Relaxed structures: VNi2

Films of VNi2 with (001) faces were cut to different thicknesses. Each has the bulk's composition, and bare surfaces. The in-plane lattice was held at the bulk's, and all atoms relaxed.

The (001) surface of VNi2 (Immm), 3.7 Å film, relaxed in LDA (VASP):
3
Lattice="3.4974 0 0 0 2.4663 0 0 0 15.4936" pbc="T T F"
Ni 0 0 6.51
V 1.749 1.233 7.747
Ni 0 0 8.984

The (001) surface of VNi2 (Immm), 3.7 Å film, relaxed in PBEsol (SIESTA):
3
Lattice="3.5118 0 0 0 2.4985 0 0 0 15.4936" pbc="T T F"
Ni 0 0 6.498
V 1.756 1.249 7.747
Ni 0 0 8.996

The (001) surface of VNi2 (Immm), 7.4 Å film, relaxed in LDA (VASP):
6
Lattice="3.4974 0 0 0 2.4663 0 0 0 19.2034" pbc="T T F"
Ni 0 0 6.562
V 1.749 1.233 7.767
Ni 0 0 9.015
Ni 1.749 1.233 10.188
V 0 0 11.437
Ni 1.749 1.233 12.641

The (001) surface of VNi2 (Immm), 7.4 Å film, relaxed in PBEsol (SIESTA):
6
Lattice="3.5118 0 0 0 2.4985 0 0 0 19.2034" pbc="T T F"
Ni 0 0 6.53
V 1.756 1.249 7.747
Ni 0 0 9.003
Ni 1.756 1.249 10.2
V 0 0 11.456
Ni 1.756 1.249 12.674

The (001) surface of VNi2 (Immm), 11.1 Å film, relaxed in LDA (VASP):
9
Lattice="3.4974 0 0 0 2.4663 0 0 0 22.9133" pbc="T T F"
Ni 0 0 6.565
V 1.749 1.233 7.762
Ni 0 0 9.017
Ni 1.749 1.233 10.209
V 0 0 11.457
Ni 1.749 1.233 12.704
Ni 0 0 13.896
V 1.749 1.233 15.151
Ni 0 0 16.349

The (001) surface of VNi2 (Immm), 11.1 Å film, relaxed in PBEsol (SIESTA):
9
Lattice="3.5118 0 0 0 2.4985 0 0 0 22.9133" pbc="T T F"
Ni 0 0 6.509
V 1.756 1.249 7.722
Ni 0 0 8.986
Ni 1.756 1.249 10.2
V 0 0 11.457
Ni 1.756 1.249 12.714
Ni 0 0 13.928
V 1.756 1.249 15.191
Ni 0 0 16.404

The (001) surface of VNi2 (Immm), 14.8 Å film, relaxed in LDA (VASP):
12
Lattice="3.4974 0 0 0 2.4663 0 0 0 26.6231" pbc="T T F"
Ni 0 0 6.566
V 1.749 1.233 7.76
Ni 0 0 9.016
Ni 1.749 1.233 10.207
V 0 0 11.455
Ni 1.749 1.233 12.702
Ni 0 0 13.921
V 1.749 1.233 15.168
Ni 0 0 16.416
Ni 1.749 1.233 17.607
V 0 0 18.863
Ni 1.749 1.233 20.057

The (001) surface of VNi2 (Immm), 14.8 Å film, relaxed in PBEsol (SIESTA):
12
Lattice="3.5118 0 0 0 2.4985 0 0 0 26.6231" pbc="T T F"
Ni 0 0 6.499
V 1.756 1.249 7.708
Ni 0 0 8.972
Ni 1.756 1.249 10.184
V 0 0 11.438
Ni 1.756 1.249 12.695
Ni 0 0 13.928
V 1.756 1.249 15.185
Ni 0 0 16.44
Ni 1.756 1.249 17.651
V 0 0 18.915
Ni 1.756 1.249 20.124
